Computed properties of Al2SbAs (P-421m)

Al2SbAs was derived from AlAs (P42/mnm) by making a 2 + 2 superlattice of As and Sb (001) planes.

HSE06: hybrid DFT (VASP), gave the structure
r2SCAN: meta-GGA DFT (VASP), relaxed for itself
r2SCAN+D4: meta-GGA DFT (VASP), relaxed for itself

Computing times, on virtual CPUs of a shared Intel Xeon server
Method | k-points | One run
HSE06 (VASP) | 2×2×2 | 5.8 min on 2 CPUs
r2SCAN (VASP) | 3×3×3 | 3.2 min on 1 CPU
r2SCAN+D4 (VASP) | 3×3×3 | 2.4 min on 1 CPU
sX-LDA (VASP) | 2×2×2 | 5.1 min on 2 CPUs
One run is the wall time to compute the 16-atom cell from scratch, at fixed geometry with those k-points, plus any analysis of its bands, orbitals and charges, which differs between methods. Semilocal runs correct the energies, forces and stresses of HSE06 (VASP) for a coarse k-mesh, and a single run's time leaves them out.

Spin-orbit coupling is left out of the properties listed below, though the crystal holds Sb. Optical values are for the mean permittivity over polarisations, from direct transitions, broadened by 0.1 eV or more, and lack excitons, local fields and phonons. They have a k-mesh of their own (4×4×4), which can leave them a few per cent off. For HSE06 they come from its own bands, often on a coarser mesh. The onset of absorption is not the band gap. In tests on known crystals, it was typically 23% too low in PBEsol and 8% too low in r2SCAN, but 9% too high with the hybrid HSE06. The HSE06 k-mesh is coarse, which can put its gap about 0.05 eV off.

data_Al2SbAs
_symmetry_space_group_name_H-M 'P-421m'
_symmetry_Int_Tables_number 113
_cell_length_a 7.192
_cell_length_b 7.192
_cell_length_c 8.417
_cell_angle_alpha 90
_cell_angle_beta 90
_cell_angle_gamma 90
loop_
_atom_site_label
_atom_site_fract_x
_atom_site_fract_y
_atom_site_fract_z
Al1 0.1826 0.3174 0.1422
Al2 0.1647 0.3353 0.6109
Sb1 0.1891 0.6891 0.1315
As1 0.3184 0.1816 0.3852

Property | Method and value
Band gap (eV) | HSE06 gives 1.60, r2SCAN gives 1.33, r2SCAN+D4 gives 1.34
Formation energy (eV/atom) | HSE06 gives −0.371, r2SCAN gives −0.348, r2SCAN+D4 gives −0.319
Volume per atom (Å³) | HSE06 gives 27.21, r2SCAN gives 27.27, r2SCAN+D4 gives 26.98
Onset of strong absorption (10 per μm), in eV | HSE06 gives 2.98, r2SCAN gives 2.64, r2SCAN+D4 gives 2.67

In HSE06 the gap is indirect. PBEsol+D3(BJ) in the program VASP disagrees on the formation energy, giving −0.091 eV/atom. PBEsol in the program GPAW disagrees on the formation energy, giving −0.191 eV/atom.

At 0 K, PBEsol in the program GPAW finds no imaginary vibration at the zone centre.